Monoclinic CaLaCr2O6 from first principles

The starting structure is Materials Project mp-1048852.

VASP relaxed the atoms and the lattice in PBE+U, with PBE PAW potentials (O, Ca_pv, Cr_pv, La), a 520 eV cutoff, Gaussian smearing of 0.05 eV, U = 3.7 eV on Cr d and 5×4×3 k-points along the computed cell's own vectors. r2SCAN was run once at that geometry, with no U, from the same starting spins. Its potential for Cr has the 3p shell in the core. The spins are collinear and spin–orbit coupling is left out, so no moment has an orbital part. An atom's moment is the part within a sphere round it, so the atoms' moments needn't add up to the cell's. In a test, such moments on V to Ni lay typically 0.2 to 0.4 μB from measured ordered moments. In a test, a search of spin orders like the one below ended with antiparallel spins for three in four known antiferromagnets, and with parallel ones for seven in eight ferromagnets.

Computing times, on virtual CPUs of a shared server
Method | k-points | Work | Runs | Total CPU time
PBE+U (VASP) | 5×4×3 | 1 cell of 20 atoms, relaxed | 12 | 18 h
r2SCAN (VASP) | 5×4×3 | 1 cell of 20 atoms, fixed geometry | 1 | 4.3 h
A total includes any relaxation, mostly from another method's geometry, and further runs for band edges, spin states, other properties or references, whose cells and meshes can differ.

The relaxed crystal lies within 0.1 Å of the higher symmetry Pmn21. In a test of crystals so near a higher symmetry, about one in twenty had stopped over 1 meV per atom short of its minimum. The PBE+U formation energy is against the pure elements, each relaxed by the same method but with no U on Cr. It includes the fitted corrections of Wang et al. (2021) that the Materials Project uses: −0.687 eV for each O and −1.999 eV for each Cr. In a test on known compounds, such values lay typically 0.05 eV per atom from measured enthalpies, and over 0.18 in one case of ten. It doesn't show whether the crystal is stable against other compounds.

The crystal is monoclinic (Pc). Its 20-atom cell in fractional coordinates:
a, b, c = 5.453, 5.517, 9.449 Å; α, β, γ = 90°, 125.2°, 90°
O 0.3147 0.2296 0.2452
O 0.3147 0.7704 0.7452
O 0.6769 0.7335 0.2555
O 0.6769 0.2665 0.7555
O 0.1734 0.9681 0.9635
O 0.7585 0.9631 0.5382
O 0.1734 0.0319 0.4635
O 0.7585 0.0369 0.0382
O 0.2424 0.4566 0.958
O 0.8366 0.4656 0.5402
O 0.2424 0.5434 0.458
O 0.8366 0.5344 0.0402
Ca 0.2402 0.2076 0.7495
Ca 0.2402 0.7924 0.2495
Cr 0.9998 0.2489 0.9995
Cr 0.5009 0.2507 0.5006
Cr 0.9998 0.7511 0.4995
Cr 0.5009 0.7493 0.0006
La 0.7567 0.7174 0.7498
La 0.7567 0.2826 0.2498

Spin moments in μB, in the same order of atoms:
PBE+U: 0.02 0.02 0.02 0.02 0.02 0.02 0.02 0.02 0.02 0.02 0.02 0.02 0.00 0.00 −2.05 2.86 −2.05 2.86 0.00 0.00
r2SCAN: 0.02 0.02 0.02 0.02 0.02 0.01 0.02 0.01 0.02 0.02 0.02 0.02 0.00 0.00 −2.06 2.68 −2.06 2.68 0.00 0.00

Net spin moment of the 20-atom cell: PBE+U gives 2.00 μB, r2SCAN gives 1.57 μB
Formation energy: PBE+U gives −2.910 eV/atom
Volume: PBE+U gives 11.61 Å³ per atom

In PBE+U the state given has antiparallel spins that don't cancel, and a gap at the computed k-points. Its spins started with sizes of 4 μB on Cr. The crystal was first relaxed from a start with parallel spins, and two other patterns of signs were then tried at that geometry. The lower lay 3 meV per atom of Cr below the first state, so it was relaxed in its turn and is the one given. The first had parallel spins, with a net moment of 10.00 μB for this cell. So small a difference leaves the true order open. The relaxation kept the symmetry of the atoms and their starting spins. Any distortions of under 0.02 Å were then averaged out.